Monoclinic TlGaPBi from first principles

TlGaPBi was modelled from Al2PBi (I-42d) by replacing 50% of the Al by Ga in an ordered pattern, then replacing Al by Tl.

Structure relaxed by r2SCAN in a DFT program. Relaxed separately: PBEsol and the machine-learned potential MACE-MPA-0.

Computing times, on virtual CPUs of a shared AMD EPYC server
Method | k-points | One run
r2SCAN | 8×8×8 | 3 min on 2 CPUs
PBEsol | 8×8×8 | 2.8 min on 1 CPU
r2SCAN+D3(BJ) | 8×8×8 | 2.1 min on 2 CPUs
HSE06 | 8×8×8 | 3.2 min on 16 CPUs
MACE-MPA-0 | n/a | under 1 s on 1 CPU
One run is the wall time to compute the 8-atom cell from scratch, at fixed geometry with those k-points, plus any analysis of its bands, orbitals and charges, which differs between methods.

The formation energy's elemental references include orthorhombic P. The density of states is a broadened average over interpolated bands, and can be 20% or more from the value at the Fermi level itself.

The crystal is monoclinic (Cc). Its primitive cell in POSCAR format:
TlGaPBi
1.0
-3.0592 3.1561 6.0335
3.1561 -3.0592 6.0335
3.0663 3.0663 -5.9843
Ga Tl P Bi
2 2 2 2
Direct
0.5764 0.6334 0.4554
0.3834 0.8264 0.9554
0.1603 0.1345 0.549
0.8845 0.4103 0.049
0.2812 0.7506 0.5289
0.5006 0.5312 0.0289
0.7109 0.2527 0.4668
0.0027 0.9609 0.9668

Property | r2SCAN | PBEsol | MACE-MPA-0
Formation energy (eV/atom) | −0.009 | 0.062 | 0.027
Volume per atom (Å³) | 29.20 | 28.75 | 29.87
Bulk modulus (GPa) | n/a | n/a | 43
Density of states at E_F (states/eV per atom) | 0.03 | 0.05 | n/a
Highest phonon at Γ (cm⁻¹) | 340 | 341 | 305

It has no band gap in r2SCAN.

At 0 K, r2SCAN finds no imaginary vibration at the zone centre.